Relaxed structures: CuInO2

Films of CuInO2 with (10-10) faces were cut to different thicknesses. Each has the bulk's composition, and bare surfaces. The in-plane lattice was held at the bulk's, and all atoms relaxed.

The (10-10) surface of CuInO2 (R-3m), 3.9 Å film, relaxed in PBE (GPAW):
16
Lattice="3.3475 0 0 0 17.5688 0 0 0 15.91" pbc="T T F"
O 1.674 13.295 6.383
In 1.674 3.247 6.487
Cu 1.674 11.525 6.603
O 1.674 9.799 6.848
O 1.674 15.851 7.118
In 0 14.501 7.165
O 0 4.102 7.709
Cu 1.674 17.563 7.68
O 1.674 1.754 8.201
Cu 0 5.862 8.23
In 1.674 8.924 8.745
O 0 7.574 8.792
O 0 13.626 9.062
Cu 0 11.9 9.307
In 0 2.609 9.423
O 0 10.13 9.527

The (10-10) surface of CuInO2 (R-3m), 4.8 Å film, relaxed in PBE (GPAW):
20
Lattice="3.3475 0 0 0 17.5688 0 0 0 16.8799" pbc="T T F"
In 1.674 2.847 6.292
O 1.674 13.697 6.627
O 1.674 10.12 6.789
Cu 1.674 11.856 6.822
O 0 3.999 7.289
Cu 0 5.841 7.586
O 0 7.619 7.623
In 0 14.532 7.628
Cu 1.674 0 8.44
O 1.674 1.835 8.392
In 1.674 8.784 8.44
O 1.674 15.733 8.488
In 0 3.036 9.252
O 0 9.95 9.257
Cu 0 11.728 9.294
O 0 13.57 9.591
Cu 1.674 5.713 10.058
O 1.674 7.449 10.091
O 1.674 3.872 10.253
In 1.674 14.721 10.588

The (10-10) surface of CuInO2 (R-3m), 5.8 Å film, relaxed in PBE (GPAW):
24
Lattice="3.3475 0 0 0 17.5688 0 0 0 17.8499" pbc="T T F"
O 1.674 10.244 6.083
Cu 1.674 11.988 6.329
O 1.674 13.84 6.392
In 1.674 2.816 7.068
O 0 4.029 7.45
O 0 7.636 7.48
In 0 14.536 7.474
In 1.674 8.934 7.644
Cu 0 5.844 7.851
O 1.674 15.715 8.395
Cu 1.674 17.548 8.708
O 1.674 1.799 8.933
O 0 9.913 8.917
Cu 0 11.734 9.141
O 0 13.566 9.455
Cu 1.674 5.869 9.999
In 0 2.779 10.206
O 1.674 4.076 10.37
O 1.674 7.684 10.4
In 1.674 14.745 10.376
In 0 8.897 10.782
O 0 15.441 11.458
Cu 0 17.294 11.521
O 0 1.468 11.767
